Relaxed structures: Nb5MoC3N3

Biaxial strain was applied to Nb5MoC3N3 in the (0001) plane. Positive strain is tensile. The atoms and the rest of the lattice relaxed, so that the only stress is the imposed one.

Nb5MoC3N3 (P3m1), relaxed in r2SCAN (VASP):
{"group": "P3m1", "cell": {"a": 3.012, "c": 16.506}, "sites": [["C", "1a", 0, 0, 0.1681], ["C", "1a", 0, 0, 0.5002], ["C", "1a", 0, 0, 0.9986], ["Mo", "1b", "1/3", "2/3", 0.75], ["N", "1a", 0, 0, 0.3336], ["N", "1a", 0, 0, 0.6706], ["N", "1a", 0, 0, 0.8286], ["Nb", "1b", "1/3", "2/3", 0.0835], ["Nb", "1b", "1/3", "2/3", 0.4181], ["Nb", "1c", "2/3", "1/3", 0.2476], ["Nb", "1c", "2/3", "1/3", 0.5803], ["Nb", "1c", "2/3", "1/3", 0.9208]]}

Nb5MoC3N3 (P3m1), relaxed in PBE (VASP):
{"group": "P3m1", "cell": {"a": 3.022, "c": 16.473}, "sites": [["C", "1a", 0, 0, 0.168], ["C", "1a", 0, 0, 0.5004], ["C", "1a", 0, 0, 0.9985], ["Mo", "1b", "1/3", "2/3", 0.75], ["N", "1a", 0, 0, 0.3337], ["N", "1a", 0, 0, 0.6704], ["N", "1a", 0, 0, 0.8288], ["Nb", "1b", "1/3", "2/3", 0.0833], ["Nb", "1b", "1/3", "2/3", 0.4182], ["Nb", "1c", "2/3", "1/3", 0.2477], ["Nb", "1c", "2/3", "1/3", 0.5806], ["Nb", "1c", "2/3", "1/3", 0.9205]]}

Nb5MoC3N3 (P3m1), -1.5% biaxial strain in the (0001) plane, relaxed in r2SCAN (VASP):
{"group": "P3m1", "cell": {"a": 2.967, "c": 16.64}, "sites": [["C", "1a", 0, 0, 0.1681], ["C", "1a", 0, 0, 0.5001], ["C", "1a", 0, 0, 0.9988], ["Mo", "1b", "1/3", "2/3", 0.7499], ["N", "1a", 0, 0, 0.3336], ["N", "1a", 0, 0, 0.6707], ["N", "1a", 0, 0, 0.8283], ["Nb", "1b", "1/3", "2/3", 0.0836], ["Nb", "1b", "1/3", "2/3", 0.418], ["Nb", "1c", "2/3", "1/3", 0.2478], ["Nb", "1c", "2/3", "1/3", 0.5802], ["Nb", "1c", "2/3", "1/3", 0.9208]]}

Nb5MoC3N3 (P3m1), -1.5% biaxial strain in the (0001) plane, relaxed in PBE (VASP):
{"group": "P3m1", "cell": {"a": 2.977, "c": 16.615}, "sites": [["C", "1a", 0, 0, 0.168], ["C", "1a", 0, 0, 0.5003], ["C", "1a", 0, 0, 0.9987], ["Mo", "1b", "1/3", "2/3", 0.7499], ["N", "1a", 0, 0, 0.3337], ["N", "1a", 0, 0, 0.6705], ["N", "1a", 0, 0, 0.8286], ["Nb", "1b", "1/3", "2/3", 0.0834], ["Nb", "1b", "1/3", "2/3", 0.4182], ["Nb", "1c", "2/3", "1/3", 0.2479], ["Nb", "1c", "2/3", "1/3", 0.5804], ["Nb", "1c", "2/3", "1/3", 0.9205]]}

Nb5MoC3N3 (P3m1), -0.75% biaxial strain in the (0001) plane, relaxed in r2SCAN (VASP):
{"group": "P3m1", "cell": {"a": 2.99, "c": 16.572}, "sites": [["C", "1a", 0, 0, 0.1681], ["C", "1a", 0, 0, 0.5002], ["C", "1a", 0, 0, 0.9987], ["Mo", "1b", "1/3", "2/3", 0.75], ["N", "1a", 0, 0, 0.3336], ["N", "1a", 0, 0, 0.6706], ["N", "1a", 0, 0, 0.8284], ["Nb", "1b", "1/3", "2/3", 0.0836], ["Nb", "1b", "1/3", "2/3", 0.4181], ["Nb", "1c", "2/3", "1/3", 0.2477], ["Nb", "1c", "2/3", "1/3", 0.5803], ["Nb", "1c", "2/3", "1/3", 0.9208]]}

Nb5MoC3N3 (P3m1), -0.75% biaxial strain in the (0001) plane, relaxed in PBE (VASP):
{"group": "P3m1", "cell": {"a": 3.0, "c": 16.543}, "sites": [["C", "1a", 0, 0, 0.168], ["C", "1a", 0, 0, 0.5003], ["C", "1a", 0, 0, 0.9986], ["Mo", "1b", "1/3", "2/3", 0.7499], ["N", "1a", 0, 0, 0.3337], ["N", "1a", 0, 0, 0.6704], ["N", "1a", 0, 0, 0.8287], ["Nb", "1b", "1/3", "2/3", 0.0833], ["Nb", "1b", "1/3", "2/3", 0.4182], ["Nb", "1c", "2/3", "1/3", 0.2478], ["Nb", "1c", "2/3", "1/3", 0.5805], ["Nb", "1c", "2/3", "1/3", 0.9205]]}

Nb5MoC3N3 (P3m1), +0.75% biaxial strain in the (0001) plane, relaxed in r2SCAN (VASP):
{"group": "P3m1", "cell": {"a": 3.035, "c": 16.437}, "sites": [["C", "1a", 0, 0, 0.168], ["C", "1a", 0, 0, 0.5003], ["C", "1a", 0, 0, 0.9985], ["Mo", "1b", "1/3", "2/3", 0.75], ["N", "1a", 0, 0, 0.3336], ["N", "1a", 0, 0, 0.6705], ["N", "1a", 0, 0, 0.8287], ["Nb", "1b", "1/3", "2/3", 0.0835], ["Nb", "1b", "1/3", "2/3", 0.4182], ["Nb", "1c", "2/3", "1/3", 0.2475], ["Nb", "1c", "2/3", "1/3", 0.5804], ["Nb", "1c", "2/3", "1/3", 0.9208]]}

Nb5MoC3N3 (P3m1), +0.75% biaxial strain in the (0001) plane, relaxed in PBE (VASP):
{"group": "P3m1", "cell": {"a": 3.045, "c": 16.404}, "sites": [["C", "1a", 0, 0, 0.1679], ["C", "1a", 0, 0, 0.5004], ["C", "1a", 0, 0, 0.9984], ["Mo", "1b", "1/3", "2/3", 0.75], ["N", "1a", 0, 0, 0.3337], ["N", "1a", 0, 0, 0.6703], ["N", "1a", 0, 0, 0.829], ["Nb", "1b", "1/3", "2/3", 0.0832], ["Nb", "1b", "1/3", "2/3", 0.4183], ["Nb", "1c", "2/3", "1/3", 0.2476], ["Nb", "1c", "2/3", "1/3", 0.5807], ["Nb", "1c", "2/3", "1/3", 0.9205]]}

Nb5MoC3N3 (P3m1), +1.5% biaxial strain in the (0001) plane, relaxed in r2SCAN (VASP):
{"group": "P3m1", "cell": {"a": 3.058, "c": 16.37}, "sites": [["C", "1a", 0, 0, 0.168], ["C", "1a", 0, 0, 0.5003], ["C", "1a", 0, 0, 0.9984], ["Mo", "1b", "1/3", "2/3", 0.75], ["N", "1a", 0, 0, 0.3336], ["N", "1a", 0, 0, 0.6704], ["N", "1a", 0, 0, 0.8288], ["Nb", "1b", "1/3", "2/3", 0.0835], ["Nb", "1b", "1/3", "2/3", 0.4182], ["Nb", "1c", "2/3", "1/3", 0.2474], ["Nb", "1c", "2/3", "1/3", 0.5805], ["Nb", "1c", "2/3", "1/3", 0.9209]]}

Nb5MoC3N3 (P3m1), +1.5% biaxial strain in the (0001) plane, relaxed in PBE (VASP):
{"group": "P3m1", "cell": {"a": 3.068, "c": 16.334}, "sites": [["C", "1a", 0, 0, 0.1679], ["C", "1a", 0, 0, 0.5005], ["C", "1a", 0, 0, 0.9983], ["Mo", "1b", "1/3", "2/3", 0.75], ["N", "1a", 0, 0, 0.3336], ["N", "1a", 0, 0, 0.6702], ["N", "1a", 0, 0, 0.8291], ["Nb", "1b", "1/3", "2/3", 0.0832], ["Nb", "1b", "1/3", "2/3", 0.4183], ["Nb", "1c", "2/3", "1/3", 0.2475], ["Nb", "1c", "2/3", "1/3", 0.5808], ["Nb", "1c", "2/3", "1/3", 0.9206]]}

Nb5MoC3N3 (P3m1), +1.5% biaxial strain in the (0001) plane, other dimensions held, relaxed in r2SCAN (VASP):
{"group": "P3m1", "cell": {"a": 3.058, "c": 16.505}, "sites": [["C", "1a", 0, 0, 0.1681], ["C", "1a", 0, 0, 0.5002], ["C", "1a", 0, 0, 0.9985], ["Mo", "1b", "1/3", "2/3", 0.75], ["N", "1a", 0, 0, 0.3336], ["N", "1a", 0, 0, 0.6705], ["N", "1a", 0, 0, 0.8286], ["Nb", "1b", "1/3", "2/3", 0.0836], ["Nb", "1b", "1/3", "2/3", 0.4182], ["Nb", "1c", "2/3", "1/3", 0.2473], ["Nb", "1c", "2/3", "1/3", 0.5802], ["Nb", "1c", "2/3", "1/3", 0.9212]]}

Nb5MoC3N3 (P3m1), +1.5% biaxial strain in the (0001) plane, other dimensions held, relaxed in PBE (VASP):
{"group": "P3m1", "cell": {"a": 3.068, "c": 16.473}, "sites": [["C", "1a", 0, 0, 0.168], ["C", "1a", 0, 0, 0.5004], ["C", "1a", 0, 0, 0.9984], ["Mo", "1b", "1/3", "2/3", 0.75], ["N", "1a", 0, 0, 0.3336], ["N", "1a", 0, 0, 0.6703], ["N", "1a", 0, 0, 0.8289], ["Nb", "1b", "1/3", "2/3", 0.0833], ["Nb", "1b", "1/3", "2/3", 0.4183], ["Nb", "1c", "2/3", "1/3", 0.2474], ["Nb", "1c", "2/3", "1/3", 0.5805], ["Nb", "1c", "2/3", "1/3", 0.9209]]}
